Computed properties of Fe9PtNi2 (P4/mmm)

The starting structure is that of Fe3Ni (Pm-3m), with 1/3 of the Ni replaced by Pt in one ordered arrangement.

Structure relaxed by PBEsol in the program VASP. Relaxed separately: the machine-learned potential MACE-MPA-0.

Computing times, on virtual CPUs of a shared server
Method | k-points | One run
PBEsol (VASP) | 8×8×3 | 2.6 min on 4 CPUs
MACE-MPA-0 | n/a | under 1 s on 1 CPU
One run is the wall time to compute the 12-atom cell from scratch, at fixed geometry with those k-points, plus any analysis of its bands, orbitals and charges, which differs between methods.

The density of states is a broadened average over interpolated bands, and can be 20% or more from the value at the Fermi level itself. The spins were started parallel, and another order may lie lower.

Tetragonal, P4/mmm (No. 123), with a = 3.908 Å, c = 9.083 Å
Fe 4i (0, 1/2, 0.179), 2h (1/2, 1/2, 0.339), 1c (1/2, 1/2, 0), 2e (0, 1/2, 1/2)
Ni 2g (0, 0, 0.345)
Pt 1a (0, 0, 0)

Formation energy (eV/atom): PBEsol gives 0.023, MACE-MPA-0 gives −0.006
Spin moment per atom (μB): PBEsol gives 2.11
Volume per atom (Å³): PBEsol gives 11.56, MACE-MPA-0 gives 12.23
Bulk modulus (GPa): MACE-MPA-0 gives 192
Density of states within 0.4 eV of E_F (states/eV per atom): PBEsol gives 1.04

It has no band gap in PBEsol, and the states at the Fermi level are mainly Fe d.

At 0 K, MACE-MPA-0 finds no imaginary vibration in a supercell of 48 atoms. In PBEsol it is unstable against its elements.